Crystal record: KNa2CdH5 (Immm)

KNa2CdH5 was built from KNa2MgH5 (Immm) by replacing Mg by Cd.

The geometry is from r2SCAN (our DFT code, 500 eV cutoff) under symmetry constraints. Single-point runs followed with the hybrid HSE06 (our DFT code). Values from PBEsol (our DFT code) and the machine-learned potential PET-OMat-S follow a separate relaxation.

Computing times, on virtual CPUs of a shared AMD EPYC server
Method | k-points | One run
r2SCAN (our DFT code) | 7×7×7 | 36 s on 1 CPU
PBEsol (our DFT code) | 7×7×7 | 24 s on 1 CPU
r2SCAN+D4 (our DFT code) | 7×7×7 | 27 s on 1 CPU
TASK (GPAW) | 7×7×7 | not given
HSE06 (our DFT code) | 4×4×4 | 48 s on 1 CPU
PBE0-1/3 (our DFT code) | 4×4×4 | 67 s on 1 CPU
PET-OMat-S | n/a | under 1 s on 1 CPU
One run is the wall time to compute the 9-atom cell from scratch, at fixed geometry with those k-points, plus any analysis of its bands, orbitals and charges, which differs between methods.

Orthorhombic, Immm (No. 71), with a = 3.893 Å, b = 5.961 Å, c = 11.366 Å
H 2d (0, 1/2, 0), 8l (0, 0.238, 0.3671)
Na 4j (0, 1/2, 0.2146)
Cd 2c (0, 0, 1/2)
K 2a (0, 0, 0)

Na has 7 H at 2.33 to 2.58 Å; Cd has 6 H at 1.95 to 2.07 Å.

Property | r2SCAN | HSE06 | PBEsol | PET-OMat-S
Band gap (eV) | 1.42 | 1.90 | 0.75 | n/a
Formation energy (eV/atom) | −0.146 | n/a | −0.098 | −0.086
Volume per atom (Å³) | 14.65 | n/a | 14.41 | 15.00
Mean static permittivity | 14.7 | n/a | 16.6 | n/a
Bulk modulus (GPa) | n/a | n/a | 28 | 26
Harmonic-mean electron mass (m_e) | 0.386 | n/a | 0.364 | n/a

In r2SCAN the gap is indirect; the valence edge is mainly H s; the conduction edge is mainly Cd s and Na s. PBE0-1/3 typically makes a semiconductor's gap 1.1 eV too wide. The hybrid PBE0-1/3 in our DFT code disagrees on the band gap, giving 3.14 eV. TASK in the program GPAW disagrees on the band gap, giving 2.53 eV.

At 0 K, r2SCAN finds no imaginary vibration at the zone centre, though PET-OMat-S finds it unstable, with imaginary vibration in a supercell of 72 atoms (down to 74i cm⁻¹).